Relaxed structures: VPt3Se5Te3

In VPt3Se5Te3, one Te atom in 9 (site 2 of 3) was replaced by S or Sb. All runs used one cell of 36 atoms, in which the atoms and the lattice relaxed.

VPt3Se5Te3 (P3m1), spin-polarized, relaxed in r2SCAN+D3(BJ):
{"group": "P3m1", "cell": {"a": 3.814, "c": 21.206}, "sites": [["Pt", "1a", 0, 0, 0.2332], ["Pt", "1a", 0, 0, 0.7656], ["Pt", "1a", 0, 0, 0.9992], ["Se", "1b", "1/3", "2/3", 0.172], ["Se", "1b", "1/3", "2/3", 0.9403], ["Se", "1c", "2/3", "1/3", 0.058], ["Se", "1c", "2/3", "1/3", 0.5676], ["Se", "1c", "2/3", "1/3", 0.8264], ["Te", "1b", "1/3", "2/3", 0.4302], ["Te", "1b", "1/3", "2/3", 0.6979], ["Te", "1c", "2/3", "1/3", 0.3006], ["V", "1a", 0, 0, 0.509]]}

S substituting for Te (site 2 of 3) in VPt3Se5Te3 (P3m1), 1 in 9, spin-polarized, relaxed in r2SCAN+D3(BJ):
{"group": "P31m", "cell": {"a": 6.553, "c": 21.385}, "sites": [["Pt", "3c", 0, 0.6663, 0.7657], ["Pt", "3c", 0, 0.6669, 0.9996], ["Pt", "3c", 0, 0.677, 0.2355], ["S", "1a", 0, 0, 0.2884], ["Se", "1a", 0, 0, 0.059], ["Se", "1a", 0, 0, 0.5581], ["Se", "1a", 0, 0, 0.8266], ["Se", "2b", "1/3", "2/3", 0.0588], ["Se", "2b", "1/3", "2/3", 0.5708], ["Se", "2b", "1/3", "2/3", 0.8269], ["Se", "3c", 0, 0.3338, 0.9405], ["Se", "3c", 0, 0.3444, 0.1752], ["Te", "2b", "1/3", "2/3", 0.3029], ["Te", "3c", 0, 0.324, 0.4285], ["Te", "3c", 0, 0.3316, 0.6976], ["V", "3c", 0, 0.6449, 0.507]]}

S substituting for Te (site 2 of 3) in VPt3Se5Te3 (P3m1), 1 in 9, spin-polarized, relaxed in rVV10:
{"group": "P31m", "cell": {"a": 6.684, "c": 21.714}, "sites": [["Pt", "3c", 0, 0.323, 0.7654], ["Pt", "3c", 0, 0.333, 0.0003], ["Pt", "3c", 0, 0.3337, 0.2345], ["S", "1a", 0, 0, 0.7121], ["Se", "1a", 0, 0, 0.1729], ["Se", "1a", 0, 0, 0.4399], ["Se", "1a", 0, 0, 0.9403], ["Se", "2b", "1/3", "2/3", 0.1726], ["Se", "2b", "1/3", "2/3", 0.4294], ["Se", "2b", "1/3", "2/3", 0.9405], ["Se", "3c", 0, 0.6559, 0.8263], ["Se", "3c", 0, 0.6662, 0.0601], ["Te", "2b", "1/3", "2/3", 0.6975], ["Te", "3c", 0, 0.6682, 0.3031], ["Te", "3c", 0, 0.6737, 0.5698], ["V", "3c", 0, 0.3533, 0.4921]]}

Sb substituting for Te (site 2 of 3) in VPt3Se5Te3 (P3m1), 1 in 9, spin-polarized, relaxed in r2SCAN+D3(BJ):
{"group": "P31m", "cell": {"a": 6.612, "c": 21.068}, "sites": [["Pt", "3c", 0, 0.6662, 0.0003], ["Pt", "3c", 0, 0.6664, 0.7661], ["Pt", "3c", 0, 0.6672, 0.2332], ["Sb", "1a", 0, 0, 0.3016], ["Se", "1a", 0, 0, 0.0602], ["Se", "1a", 0, 0, 0.5631], ["Se", "1a", 0, 0, 0.8274], ["Se", "2b", "1/3", "2/3", 0.0594], ["Se", "2b", "1/3", "2/3", 0.568], ["Se", "2b", "1/3", "2/3", 0.8272], ["Se", "3c", 0, 0.324, 0.1717], ["Se", "3c", 0, 0.3322, 0.9413], ["Te", "2b", "1/3", "2/3", 0.3003], ["Te", "3c", 0, 0.326, 0.4279], ["Te", "3c", 0, 0.3326, 0.698], ["V", "3c", 0, 0.6569, 0.5075]]}

Sb substituting for Te (site 2 of 3) in VPt3Se5Te3 (P3m1), 1 in 9, spin-polarized, relaxed in rVV10:
{"group": "P31m", "cell": {"a": 6.74, "c": 21.547}, "sites": [["Pt", "3c", 0, 0.3318, 0.7679], ["Pt", "3c", 0, 0.3335, 0.2339], ["Pt", "3c", 0, 0.3339, 0.0004], ["Sb", "1a", 0, 0, 0.6991], ["Se", "1a", 0, 0, 0.1722], ["Se", "1a", 0, 0, 0.4323], ["Se", "1a", 0, 0, 0.9402], ["Se", "2b", "1/3", "2/3", 0.1725], ["Se", "2b", "1/3", "2/3", 0.433], ["Se", "2b", "1/3", "2/3", 0.941], ["Se", "3c", 0, 0.6681, 0.0598], ["Se", "3c", 0, 0.6764, 0.8299], ["Te", "2b", "1/3", "2/3", 0.7009], ["Te", "3c", 0, 0.6668, 0.302], ["Te", "3c", 0, 0.6692, 0.5691], ["V", "3c", 0, 0.3329, 0.4908]]}
